Relaxed structures: Ge2Sn3

In Ge2Sn3, one Ge atom in 12 (site 1 of 2) was replaced by As or Bi. All runs used one cell of 30 atoms, in which the atoms and the lattice relaxed.

Ge2Sn3 (C2/m), relaxed in PBEsol (our DFT code):
{"group": "C2/m", "cell": {"a": 7.597, "b": 4.389, "c": 18.245, "beta": 98.01}, "sites": [["Ge", "4i", 0.0715, 0.5, 0.7145], ["Ge", "4i", 0.2257, 0, 0.6774], ["Sn", "4i", 0.0258, 0, 0.0776], ["Sn", "4i", 0.1202, 0.5, 0.8612], ["Sn", "4i", 0.177, 0, 0.5308]]}

Ge2Sn3 (C2/m), relaxed in r2SCAN (our DFT code):
{"group": "C2/m", "cell": {"a": 7.63, "b": 4.41, "c": 18.281, "beta": 98.05}, "sites": [["Ge", "4i", 0.0719, 0.5, 0.7152], ["Ge", "4i", 0.2254, 0, 0.6768], ["Sn", "4i", 0.0259, 0, 0.0778], ["Sn", "4i", 0.1204, 0.5, 0.8619], ["Sn", "4i", 0.1769, 0, 0.5301]]}

Ge2Sn3 (C2/m), relaxed in LDA (CP2K):
{"group": "C2/m", "cell": {"a": 7.479, "b": 4.322, "c": 17.881, "beta": 98.05}, "sites": [["Ge", "4i", 0.072, 0.5, 0.7156], ["Ge", "4i", 0.2255, 0, 0.6769], ["Sn", "4i", 0.0259, 0, 0.0779], ["Sn", "4i", 0.1207, 0.5, 0.8628], ["Sn", "4i", 0.1767, 0, 0.5296]]}

As substituting for Ge (site 1 of 2) in Ge2Sn3 (C2/m), 1 in 12, relaxed in PBEsol (our DFT code):
30
Lattice="-6.6214 -3.8229 0.0005 6.6174 -3.816 -0.0002 2.2064 1.2739 17.9688" pbc="T T T"
Sn -2.211 -3.829 1.417
Sn 2.196 -3.817 1.417
Sn 0.006 0.003 1.416
Sn -0.004 -5.093 2.495
Sn -2.207 -1.274 2.495
Sn 2.204 -1.273 2.495
Ge -0.005 -5.093 5.135
Ge 2.205 -1.274 5.135
As -2.205 -1.273 5.161
Ge -4.457 -2.573 5.778
Ge 0.044 -2.569 5.781
Ge 4.415 -2.493 5.781
Sn 4.412 -2.557 8.431
Sn -4.408 -2.545 8.428
Sn -0.012 -2.539 8.431
Sn -2.209 -3.829 9.514
Sn 2.197 -3.815 9.514
Sn 0.008 0.005 9.521
Ge -2.21 -3.824 12.166
Ge 2.2 -3.818 12.165
Ge 0.002 0.001 12.173
Ge -0.003 -5.089 12.836
Ge -2.21 -1.276 12.827
Ge 2.209 -1.274 12.836
Sn -0.003 -5.085 15.488
Sn -2.214 -1.279 15.481
Sn 2.212 -1.276 15.487
Sn -4.421 -2.553 16.576
Sn 4.421 -2.551 16.576
Sn -0.002 -2.535 16.576

As substituting for Ge (site 1 of 2) in Ge2Sn3 (C2/m), 1 in 12, relaxed in r2SCAN (our DFT code):
30
Lattice="-6.6568 -3.8433 0.0003 6.652 -3.8351 -0.0002 2.2184 1.2808 18.0017" pbc="T T T"
Sn -2.222 -3.848 1.421
Sn 2.209 -3.835 1.421
Sn 0.007 0.004 1.419
Sn -0.003 -5.119 2.484
Sn -2.217 -1.28 2.483
Sn 2.218 -1.278 2.484
Ge -0.006 -5.12 5.128
Ge 2.215 -1.281 5.128
As -2.218 -1.28 5.157
Ge -4.486 -2.59 5.802
Ge 0.048 -2.584 5.805
Ge 4.438 -2.501 5.805
Sn -4.433 -2.559 8.458
Sn -0.012 -2.554 8.46
Sn 4.434 -2.569 8.46
Sn -2.222 -3.848 9.523
Sn 2.209 -3.835 9.523
Sn 0.006 0.004 9.529
Ge -2.222 -3.844 12.18
Ge 2.212 -3.837 12.18
Ge 0.002 0.001 12.187
Ge -0.003 -5.116 12.872
Ge -2.222 -1.283 12.865
Ge 2.22 -1.28 12.872
Sn -0.004 -5.113 15.528
Sn -2.225 -1.284 15.524
Sn 2.223 -1.282 15.528
Sn -4.444 -2.566 16.6
Sn 4.444 -2.562 16.601
Sn -0.001 -2.549 16.601

As substituting for Ge (site 1 of 2) in Ge2Sn3 (C2/m), 1 in 12, relaxed in LDA (CP2K):
30
Lattice="-6.5207 -3.7648 -0.0001 6.5177 -3.7595 0.0001 2.174 1.2552 17.6126" pbc="T T T"
Sn -2.176 -3.769 1.391
Sn 2.166 -3.759 1.391
Sn 0.005 0.003 1.39
Sn -0.002 -5.016 2.414
Sn -2.173 -1.254 2.416
Sn 2.173 -1.253 2.414
Ge -0.004 -5.016 5.01
As -2.173 -1.254 5.048
Ge 2.172 -1.254 5.01
Ge -4.398 -2.539 5.675
Ge 0.051 -2.535 5.677
Ge 4.348 -2.448 5.677
Sn -4.342 -2.507 8.282
Sn -0.009 -2.503 8.284
Sn 4.346 -2.516 8.284
Sn -2.175 -3.768 9.308
Sn 2.167 -3.759 9.308
Sn 0.006 0.003 9.314
Ge -2.175 -3.766 11.917
Ge 2.169 -3.76 11.917
Ge 0.003 0.002 11.924
Ge -0.001 -5.013 12.6
Ge -2.176 -1.256 12.594
Ge 2.176 -1.254 12.6
Sn -0.002 -5.01 15.208
Sn -2.179 -1.258 15.204
Sn 2.178 -1.256 15.208
Sn -4.353 -2.513 16.24
Sn -0.001 -2.498 16.241
Sn 4.354 -2.511 16.241

Bi substituting for Ge (site 1 of 2) in Ge2Sn3 (C2/m), 1 in 12, relaxed in PBEsol (our DFT code):
30
Lattice="-6.6628 -3.8468 0.0008 6.6603 -3.8425 -0.0004 2.2195 1.2814 18.045" pbc="T T T"
Sn -2.222 -3.884 1.378
Sn 2.186 -3.825 1.377
Sn 0.028 0.016 1.375
Sn -2.223 -1.283 2.329
Sn -0.002 -5.128 2.488
Sn 2.218 -1.28 2.488
Ge -0.002 -5.128 5.148
Ge 2.218 -1.28 5.147
Bi -2.221 -1.282 5.231
Ge -4.657 -2.689 5.876
Ge 0.216 -2.688 5.875
Ge 4.441 -2.311 5.874
Sn -4.462 -2.576 8.517
Sn 0.017 -2.576 8.516
Sn 4.438 -2.54 8.516
Sn 2.23 -3.851 9.584
Sn -2.223 -3.832 9.584
Sn -0.013 -0.007 9.578
Ge 2.228 -3.85 12.24
Ge -2.223 -3.835 12.24
Ge -0.011 -0.006 12.232
Ge -0.002 -5.129 12.876
Ge -2.218 -1.281 12.901
Ge 2.217 -1.28 12.875
Sn -0.002 -5.136 15.532
Sn 2.212 -1.277 15.531
Sn -2.213 -1.278 15.552
Sn -4.434 -2.56 16.607
Sn 0.003 -2.577 16.609
Sn 4.43 -2.551 16.608

Bi substituting for Ge (site 1 of 2) in Ge2Sn3 (C2/m), 1 in 12, relaxed in r2SCAN (our DFT code):
30
Lattice="-6.6907 -3.8629 0.0004 6.6886 -3.8592 -0.0002 2.2297 1.2873 18.0961" pbc="T T T"
Sn -2.23 -3.901 1.383
Sn 2.195 -3.84 1.382
Sn 0.031 0.018 1.381
Sn -2.231 -1.288 2.315
Sn -0.001 -5.149 2.487
Sn 2.229 -1.285 2.487
Ge -0.002 -5.149 5.154
Bi -2.23 -1.288 5.225
Ge 2.228 -1.286 5.154
Ge -4.678 -2.701 5.9
Ge 0.219 -2.7 5.9
Ge 4.46 -2.32 5.9
Sn -4.482 -2.588 8.548
Sn 0.019 -2.588 8.548
Sn 4.457 -2.549 8.548
Sn 2.241 -3.868 9.602
Sn -2.232 -3.847 9.602
Sn -0.013 -0.008 9.597
Ge 2.239 -3.867 12.263
Ge -2.231 -3.85 12.263
Ge -0.011 -0.006 12.256
Ge -0.001 -5.151 12.928
Ge 2.227 -1.285 12.928
Ge -2.227 -1.286 12.952
Sn -0.002 -5.157 15.588
Sn -2.223 -1.283 15.607
Sn 2.222 -1.282 15.588
Sn -4.453 -2.571 16.652
Sn 0.003 -2.588 16.653
Sn 4.449 -2.563 16.653

Bi substituting for Ge (site 1 of 2) in Ge2Sn3 (C2/m), 1 in 12, relaxed in LDA (CP2K):
30
Lattice="-6.5551 -3.7846 0.0002 6.5538 -3.7823 -0.0001 2.1849 1.2615 17.7088" pbc="T T T"
Sn -2.185 -3.819 1.352
Sn 2.154 -3.765 1.352
Sn 0.027 0.016 1.35
Sn -2.186 -1.262 2.253
Sn -0.001 -5.046 2.412
Sn 2.184 -1.26 2.411
Ge -0.001 -5.046 5.028
Ge 2.184 -1.26 5.028
Bi -2.185 -1.261 5.106
Ge -4.587 -2.648 5.778
Ge 0.218 -2.648 5.777
Ge 4.37 -2.269 5.777
Sn -4.389 -2.534 8.378
Sn 0.018 -2.534 8.377
Sn 4.368 -2.5 8.377
Sn -2.186 -3.771 9.391
Sn 2.195 -3.789 9.391
Sn -0.011 -0.006 9.386
Ge -2.185 -3.772 12.004
Ge 2.194 -3.789 12.004
Ge -0.01 -0.006 11.997
Ge -0.001 -5.047 12.657
Ge -2.182 -1.26 12.681
Ge 2.183 -1.259 12.657
Sn -0.001 -5.052 15.27
Sn -2.178 -1.258 15.288
Sn 2.178 -1.257 15.27
Sn -4.363 -2.519 16.293
Sn 0.003 -2.535 16.294
Sn 4.36 -2.512 16.294
